Relaxed structures: TlSbSe2

In TlSbSe2, one Se atom in 24 (site 2 of 4) was replaced by S or As. All runs used one cell of 48 atoms, in which the atoms and the lattice relaxed.

TlSbSe2 (P1), relaxed in r2SCAN:
48
Lattice="-9.2163 4.1288 -0.0627 -9.2136 -8.2516 -0.0555 4.8501 -0.0078 12.2779" pbc="T T T"
Se -10.225 -4.151 1.202
Se -10.225 -0.024 1.2
Sb -7.956 2.041 1.25
Sb -7.954 -6.212 1.254
Se -15.319 -4.146 1.255
Se -6.104 -4.148 1.315
Sb -7.955 -2.085 1.252
Se -6.105 -0.021 1.313
Se -1.01 -0.026 1.26
Tl -12.718 -6.213 1.661
Tl -12.718 -2.086 1.659
Tl -3.503 -2.088 1.719
Tl -10.236 -6.216 4.307
Tl -10.236 -2.09 4.305
Tl -1.021 -2.092 4.365
Sb -5.538 -6.221 4.779
Se -12.856 -4.151 4.766
Se -7.741 -4.153 4.812
Se -3.641 -4.153 4.826
Sb -5.539 -2.094 4.777
Se -7.742 -0.026 4.809
Se -3.642 -0.026 4.824
Sb -5.54 2.032 4.775
Se 1.474 -0.028 4.87
Se -9.938 -6.218 7.337
Se -9.939 -2.091 7.334
Se -5.839 -2.091 7.349
Se -5.84 2.036 7.347
Se -5.838 -6.217 7.352
Sb -8.041 -4.143 7.384
Se -0.723 -2.093 7.394
Sb -8.042 -0.017 7.382
Sb 1.174 -0.019 7.442
Tl -12.559 -4.149 7.796
Tl -3.343 -4.151 7.856
Tl -3.344 -0.024 7.854
Tl -10.076 -4.163 10.442
Tl -0.861 -4.165 10.502
Tl -0.862 -0.038 10.5
Se -7.474 -6.228 10.848
Se -7.475 -2.101 10.846
Sb -5.624 -4.166 10.909
Se 1.74 -2.103 10.906
Sb -5.625 -0.039 10.907
Se -3.353 -6.224 10.961
Se -3.354 -2.097 10.959
Sb 3.59 -0.041 10.967
Se -3.355 2.029 10.956

TlSbSe2 (P1), relaxed in PBEsol:
48
Lattice="-8.9982 4.0902 -0.0422 -8.9989 -8.182 -0.0362 4.7125 -0.0054 11.7484" pbc="T T T"
Se -9.999 -4.117 1.207
Se -9.999 -0.027 1.205
Se -1.001 -0.026 1.245
Sb -7.833 -6.158 1.32
Se -14.947 -4.113 1.346
Sb -7.833 -2.068 1.318
Sb -7.832 2.023 1.316
Se -5.949 -4.112 1.386
Se -5.949 -0.022 1.384
Tl -12.443 -6.161 1.581
Tl -12.443 -2.07 1.579
Tl -3.445 -2.069 1.619
Tl -10.056 -6.165 4.162
Tl -10.056 -2.074 4.16
Tl -1.057 -2.073 4.201
Sb -5.462 -6.165 4.486
Se -12.53 -4.117 4.506
Se -3.532 -4.116 4.546
Sb -5.462 -2.074 4.484
Se -3.531 -0.025 4.544
Sb -5.462 2.016 4.482
Se -7.574 -4.119 4.579
Se -7.573 -0.028 4.577
Se 1.425 -0.028 4.617
Se -9.753 -6.165 7.127
Se -5.711 -6.163 7.094
Se -9.753 -2.075 7.125
Se -5.711 -2.072 7.092
Se -5.711 2.019 7.09
Sb -7.823 -4.113 7.187
Se -0.755 -2.074 7.165
Sb -7.823 -0.022 7.185
Sb 1.176 -0.022 7.225
Tl -12.228 -4.116 7.47
Tl -3.229 -4.115 7.511
Tl -3.229 -0.024 7.509
Tl -9.84 -4.129 10.052
Tl -0.842 -4.129 10.092
Tl -0.841 -0.038 10.09
Se -7.336 -6.176 10.287
Se -7.336 -2.085 10.285
Se 1.663 -2.085 10.325
Sb -5.452 -4.131 10.354
Sb -5.452 -0.041 10.352
Sb 3.547 -0.04 10.392
Se -3.286 -6.17 10.466
Se -3.285 -2.08 10.464
Se -3.285 2.011 10.462

TlSbSe2 (P1), relaxed in HSE06:
48
Lattice="-9.2506 4.1167 -0.1001 -9.2457 -8.2225 -0.0855 4.9136 -0.0158 12.3824" pbc="T T T"
Se -10.268 -0.022 1.147
Sb -7.983 -6.19 1.224
Se -15.407 -4.128 1.21
Se -10.266 -4.135 1.152
Sb -7.985 -2.077 1.22
Se -1.019 -0.026 1.242
Sb -7.987 2.036 1.215
Se -6.158 -4.131 1.305
Se -6.159 -0.018 1.3
Tl -12.736 -6.189 1.615
Tl -12.738 -2.076 1.611
Tl -3.489 -2.08 1.706
Tl -10.201 -6.202 4.328
Tl -10.203 -2.088 4.323
Tl -0.954 -2.092 4.418
Se -12.904 -4.14 4.748
Sb -5.528 -6.215 4.802
Se -7.74 -4.141 4.847
Se -3.655 -4.144 4.843
Sb -5.529 -2.102 4.797
Se -7.741 -0.028 4.842
Se -3.656 -0.031 4.838
Sb -5.531 2.011 4.792
Se 1.508 -0.031 4.937
Se -5.844 2.026 7.348
Se -9.926 -6.197 7.361
Se -5.841 -6.201 7.357
Sb -8.053 -4.121 7.402
Se -9.927 -2.084 7.356
Se -5.843 -2.088 7.352
Sb -8.054 -0.008 7.397
Se -0.678 -2.088 7.452
Sb 1.195 -0.012 7.492
Tl -12.628 -4.133 7.781
Tl -3.379 -4.137 7.877
Tl -3.381 -0.024 7.872
Tl -10.092 -4.154 10.493
Tl -0.844 -4.157 10.589
Tl -0.845 -0.044 10.584
Se -7.422 -6.214 10.899
Se -7.424 -2.101 10.894
Sb -5.597 -4.157 10.98
Se -3.315 -2.097 11.048
Se 1.825 -2.105 10.989
Sb -5.598 -0.044 10.975
Se -3.317 2.016 11.043
Se -3.314 -6.21 11.052
Sb 3.651 -0.048 11.07

TlSbSe2 (P1), relaxed in HISS:
48
Lattice="-9.2245 4.088 -0.0672 -9.227 -8.1816 -0.0537 4.8584 -0.0118 12.2926" pbc="T T T"
Se -10.256 -0.031 1.149
Se -10.257 -4.121 1.153
Se -1.031 -0.029 1.212
Sb -7.925 -6.14 1.26
Se -15.352 -4.112 1.251
Se -6.127 -4.11 1.314
Sb -7.924 -2.05 1.255
Se -6.126 -0.02 1.309
Sb -7.923 2.04 1.251
Tl -12.664 -6.157 1.674
Tl -12.663 -2.067 1.669
Tl -3.438 -2.065 1.732
Tl -10.148 -6.169 4.284
Tl -10.148 -2.079 4.279
Tl -0.922 -2.077 4.342
Sb -5.493 -6.163 4.8
Se -12.881 -4.124 4.799
Sb -5.493 -2.073 4.795
Se -7.756 -0.032 4.848
Sb -5.492 2.017 4.791
Se -7.757 -4.122 4.852
Se -3.656 -4.122 4.862
Se -3.655 -0.032 4.857
Se 1.469 -0.03 4.91
Se -9.938 -6.168 7.317
Se -5.837 -6.169 7.326
Se -9.937 -2.078 7.313
Se -5.836 -2.079 7.322
Se -5.836 2.01 7.317
Sb -8.101 -4.119 7.379
Se -0.712 -2.076 7.375
Sb -8.1 -0.029 7.374
Sb 1.125 -0.027 7.437
Tl -12.671 -4.12 7.832
Tl -3.446 -4.118 7.895
Tl -3.445 -0.028 7.89
Tl -10.155 -4.142 10.442
Tl -0.93 -4.14 10.505
Tl -0.929 -0.05 10.5
Se -7.468 -6.185 10.864
Sb -5.67 -4.157 10.919
Se -7.467 -2.095 10.86
Se 1.758 -2.093 10.923
Sb -5.669 -0.068 10.914
Se -3.338 -6.173 11.025
Se -3.337 -2.084 11.021
Sb 3.556 -0.066 10.977
Se -3.336 2.006 11.016

S substituting for Se (site 2 of 4) in TlSbSe2 (P1), 1 in 24, relaxed in r2SCAN:
48
Lattice="-9.2062 4.1284 -0.0775 -9.2015 -8.2459 -0.0186 4.8407 -0.0584 12.2699" pbc="T T T"
Se -10.216 -4.165 1.213
Se -10.221 -0.039 1.213
Sb -7.947 -6.224 1.273
Se -15.305 -4.155 1.278
Se -6.096 -4.162 1.316
Sb -7.944 -2.109 1.256
Se -6.101 -0.035 1.304
Se -1.02 -0.043 1.26
Sb -7.955 2.016 1.254
Tl -12.703 -6.227 1.674
Tl -12.699 -2.105 1.692
Tl -3.504 -2.104 1.745
Tl -10.208 -6.216 4.338
Tl -10.217 -2.11 4.334
Tl -1.008 -2.1 4.378
Sb -5.524 2.003 4.745
Sb -5.535 -6.249 4.811
Se -12.85 -4.216 4.796
Se -7.689 -4.164 4.846
Se -3.626 -4.173 4.845
Sb -5.53 -2.13 4.823
Se -7.769 -0.064 4.801
Se -3.627 -0.009 4.809
Se 1.459 -0.009 4.862
S -9.79 -6.176 7.296
Se -9.977 -2.179 7.348
Se -5.892 2.008 7.323
Se -5.793 -6.262 7.386
Sb -8.091 -4.115 7.417
Se -5.806 -2.075 7.389
Se -0.743 -2.065 7.396
Sb -8.011 0.119 7.366
Sb 1.15 0.156 7.431
Tl -12.482 -4.17 7.822
Tl -3.345 0.019 7.831
Tl -3.329 -4.112 7.871
Tl -10.073 -4.253 10.48
Tl -0.865 -4.26 10.481
Tl -0.874 -0.131 10.483
Se -7.476 -6.301 10.851
Sb -5.638 -4.251 10.912
Se -7.487 -2.179 10.871
Se 1.721 -2.182 10.912
Sb -5.634 -0.132 10.913
Se -3.358 -6.296 10.973
Se -3.359 -2.161 10.956
Sb 3.581 -0.14 10.959
Se -3.372 1.956 10.954

S substituting for Se (site 2 of 4) in TlSbSe2 (P1), 1 in 24, relaxed in PBEsol:
48
Lattice="-8.9861 4.0805 -0.0344 -8.9881 -8.1654 -0.0265 4.6947 -0.0071 11.7347" pbc="T T T"
Se -9.978 -4.113 1.209
Se -9.976 -0.025 1.214
Se -0.99 -0.028 1.235
Sb -7.816 -6.147 1.323
Sb -7.814 -2.067 1.328
Sb -7.818 2.017 1.33
Se -14.914 -4.105 1.353
Se -5.928 -4.105 1.385
Se -5.93 -0.026 1.383
Tl -12.422 -6.151 1.598
Tl -12.419 -2.068 1.596
Tl -3.438 -2.066 1.63
Tl -10.044 -6.148 4.198
Tl -10.054 -2.076 4.172
Tl -1.067 -2.064 4.201
Sb -5.463 -6.153 4.487
Se -12.525 -4.128 4.524
Sb -5.465 -2.066 4.51
Sb -5.48 2.015 4.489
Se -7.566 -4.117 4.581
Se -3.537 -4.104 4.558
Se -7.594 -0.036 4.577
Se -3.542 -0.01 4.554
Se 1.397 -0.012 4.598
Se -5.699 -6.168 7.095
S -9.642 -6.139 7.067
Se -9.769 -2.1 7.127
Se -5.723 -2.059 7.116
Se -5.757 2.026 7.093
Sb -7.864 -4.168 7.188
Se -0.79 -2.05 7.155
Sb -7.826 -0.018 7.185
Sb 1.12 0.041 7.208
Tl -12.175 -4.164 7.477
Tl -3.231 -4.101 7.516
Tl -3.221 0.016 7.507
Tl -9.835 -4.127 10.062
Tl -0.85 -4.124 10.078
Tl -0.85 -0.043 10.082
Se -7.339 -6.168 10.276
Sb -5.457 -4.125 10.342
Se -7.342 -2.085 10.292
Se 1.647 -2.083 10.318
Sb -5.453 -0.046 10.348
Sb 3.534 -0.047 10.368
Se -3.285 -6.162 10.456
Se -3.288 -2.076 10.46
Se -3.289 2 10.462

S substituting for Se (site 2 of 4) in TlSbSe2 (P1), 1 in 24, relaxed in HSE06:
48
Lattice="-9.2381 4.1262 -0.1257 -9.2303 -8.2345 -0.014 4.8971 -0.1113 12.3643" pbc="T T T"
Se -10.254 -4.166 1.177
Sb -7.974 -2.115 1.233
Se -1.03 -0.052 1.247
Se -10.255 -0.042 1.168
Sb -7.985 2.002 1.223
Sb -7.973 -6.221 1.275
Se -6.148 -4.161 1.327
Se -15.388 -4.147 1.269
Se -6.155 -0.04 1.293
Tl -12.725 -6.227 1.627
Tl -12.71 -2.108 1.655
Tl -3.492 -2.106 1.751
Tl -10.2 -6.229 4.357
Tl -10.193 -2.132 4.38
Tl -0.951 -2.127 4.452
Sb -5.511 1.941 4.727
Sb -5.535 -6.306 4.84
Se -12.92 -4.241 4.803
Se -7.783 -0.09 4.831
Se -3.636 0.003 4.815
Se -7.668 -4.151 4.912
Se -3.656 -4.215 4.88
Sb -5.552 -2.207 4.867
Se 1.461 -0.011 4.914
S -9.757 -6.13 7.324
Se -5.924 1.999 7.295
Se -5.806 -6.285 7.406
Se -10 -2.221 7.389
Se -5.78 -2.079 7.414
Sb -8.012 0.193 7.376
Sb -8.117 -4.08 7.47
Se -0.719 -2.08 7.461
Sb 1.202 0.226 7.465
Tl -12.502 -4.158 7.841
Tl -3.403 0.006 7.834
Tl -3.327 -4.094 7.904
Tl -10.078 -4.314 10.574
Tl -0.836 -4.335 10.571
Tl -0.855 -0.214 10.551
Se -7.423 -6.364 10.903
Se -7.436 -2.243 10.927
Sb -5.607 -4.322 10.986
Se 1.803 -2.254 10.994
Se -3.324 -2.224 11.044
Sb -5.608 -0.208 10.979
Se -3.337 1.893 11.032
Se -3.324 -6.352 11.084
Sb 3.647 -0.224 11.055

As substituting for Se (site 2 of 4) in TlSbSe2 (P1), 1 in 24, spin-polarized, relaxed in r2SCAN:
48
Lattice="-9.2094 4.1425 -0.0722 -9.2007 -8.2642 0.005 4.8278 -0.0778 12.2568" pbc="T T T"
Se -10.217 -4.154 1.225
Se -10.251 -0.013 1.237
Sb -7.972 -6.167 1.283
Se -15.329 -4.141 1.289
Sb -7.964 -2.054 1.268
Se -6.123 0.008 1.305
Se -1.024 0.003 1.265
Sb -7.975 2.086 1.269
Se -6.112 -4.117 1.35
Tl -12.765 -6.18 1.675
Tl -12.719 -2.054 1.708
Tl -3.519 -2.041 1.797
Tl -10.272 -6.355 4.235
Tl -10.207 -2.155 4.35
Tl -1 -2.198 4.404
Sb -5.5 -6.395 4.837
Se -3.602 -4.252 4.842
Se -12.786 -4.217 4.835
Sb -5.557 -2.305 4.843
Se -7.683 -0.077 4.832
Se -3.506 -0.008 4.777
Sb -5.459 1.894 4.778
Se -7.666 -4.181 4.865
Se 1.487 -0.062 4.853
As -9.973 -6.201 7.227
Se -5.776 1.977 7.339
Se -5.795 -6.285 7.398
Sb -8.139 -4.201 7.432
Se -9.908 -2.13 7.364
Se -5.728 -2.103 7.392
Se -0.677 -2.127 7.412
Sb -7.939 0.023 7.403
Sb 1.093 0.08 7.411
Tl -3.352 -0.054 7.812
Tl -12.572 -4.171 7.875
Tl -3.364 -4.192 7.875
Tl -10.132 -4.213 10.491
Tl -0.897 -4.233 10.49
Tl -0.93 -0.11 10.477
Se -7.511 -6.299 10.858
Sb -5.691 -4.218 10.908
Se -7.522 -2.187 10.877
Se 1.699 -2.154 10.928
Sb -5.649 -0.079 10.926
Sb 3.529 -0.107 10.947
Se -3.359 -6.294 10.973
Se -3.393 -2.142 10.953
Se -3.427 1.957 10.954

As substituting for Se (site 2 of 4) in TlSbSe2 (P1), 1 in 24, spin-polarized, relaxed in PBEsol (doubtful):
48
Lattice="-9.0166 4.0794 -0.0634 -9.0147 -8.1538 -0.0387 4.7422 -0.0256 11.7108" pbc="T T T"
Se -10.031 -4.115 1.188
Se -10.053 -0.035 1.21
Se -1.027 -0.013 1.248
Sb -7.896 -6.139 1.317
Se -15.007 -4.108 1.313
Sb -7.86 -2.065 1.301
Sb -7.873 2.018 1.312
Se -5.98 -4.1 1.388
Se -5.984 -0.013 1.358
Tl -12.487 -6.136 1.563
Tl -12.484 -2.07 1.552
Tl -3.472 -2.061 1.615
Tl -10.045 -2.072 4.146
Tl -10.053 -6.153 4.195
Tl -1.032 -2.077 4.204
Sb -5.453 -6.15 4.461
Se -12.495 -4.109 4.453
Se -7.524 -4.097 4.541
Se -3.486 -4.126 4.501
Sb -5.436 -2.084 4.485
Se -3.444 -0.013 4.451
Sb -5.435 1.996 4.479
Se -7.529 -0.035 4.56
Se 1.48 -0.044 4.594
As -9.805 -6.131 7.085
Se -5.684 -6.144 7.064
Sb -7.891 -4.169 7.146
Se -9.722 -2.077 7.101
Se -5.63 -2.055 7.075
Se -5.636 1.989 7.072
Se -0.702 -2.074 7.161
Sb -7.745 -0.009 7.172
Sb 1.123 0.071 7.199
Tl -12.25 -4.096 7.42
Tl -3.235 -0.024 7.434
Tl -3.221 -4.101 7.47
Tl -9.877 -4.164 9.997
Tl -0.863 -0.047 10.024
Tl -0.847 -4.147 10.053
Se -7.34 -6.18 10.227
Se -7.357 -2.114 10.236
Sb -5.473 -4.139 10.287
Se 1.667 -2.101 10.293
Sb -5.464 -0.064 10.319
Sb 3.551 -0.07 10.347
Se -3.278 -6.184 10.419
Se -3.283 -2.086 10.409
Se -3.308 1.974 10.419

As substituting for Se (site 2 of 4) in TlSbSe2 (P1), 1 in 24, spin-polarized, relaxed in HSE06:
48
Lattice="-9.2271 4.1453 -0.1294 -9.2137 -8.2594 0.008 4.8852 -0.1384 12.3455" pbc="T T T"
Se -10.236 -4.15 1.174
Sb -7.991 -2.022 1.24
Se -10.287 -0.005 1.185
Se -1.04 0.012 1.243
Sb -8 2.115 1.229
Sb -8.007 -6.125 1.272
Se -15.394 -4.127 1.261
Se -6.174 0.027 1.287
Se -6.165 -4.095 1.364
Tl -12.791 -6.151 1.613
Tl -12.728 -2.029 1.668
Tl -3.518 -2.014 1.801
Tl -10.294 -6.415 4.23
Tl -10.17 -2.212 4.4
Tl -0.944 -2.264 4.475
Sb -5.446 1.817 4.745
Se -12.822 -4.276 4.829
Se -3.486 -0.01 4.759
Sb -5.493 -6.496 4.876
Se -3.603 -4.315 4.874
Sb -5.557 -2.434 4.883
Se -7.675 -0.122 4.852
Se 1.514 -0.087 4.929
Se -7.635 -4.223 4.951
As -9.902 -6.201 7.237
Se -5.783 1.938 7.299
Se -5.769 -6.335 7.426
Se -9.887 -2.176 7.402
Se -5.683 -2.129 7.409
Sb -7.912 0.071 7.404
Sb -8.116 -4.174 7.511
Se -0.613 -2.146 7.477
Sb 1.172 0.095 7.48
Tl -3.341 -0.067 7.776
Tl -12.549 -4.187 7.865
Tl -3.357 -4.207 7.904
Tl -0.911 -0.173 10.543
Tl -10.123 -4.265 10.566
Tl -0.865 -4.292 10.578
Se -7.444 -6.358 10.896
Se -7.463 -2.255 10.922
Sb -5.654 -4.265 10.96
Se -3.35 -2.196 11.03
Se 1.783 -2.212 10.996
Sb 3.588 -0.166 11.028
Sb -5.605 -0.127 10.979
Se -3.397 1.893 11.018
Se -3.303 -6.351 11.065
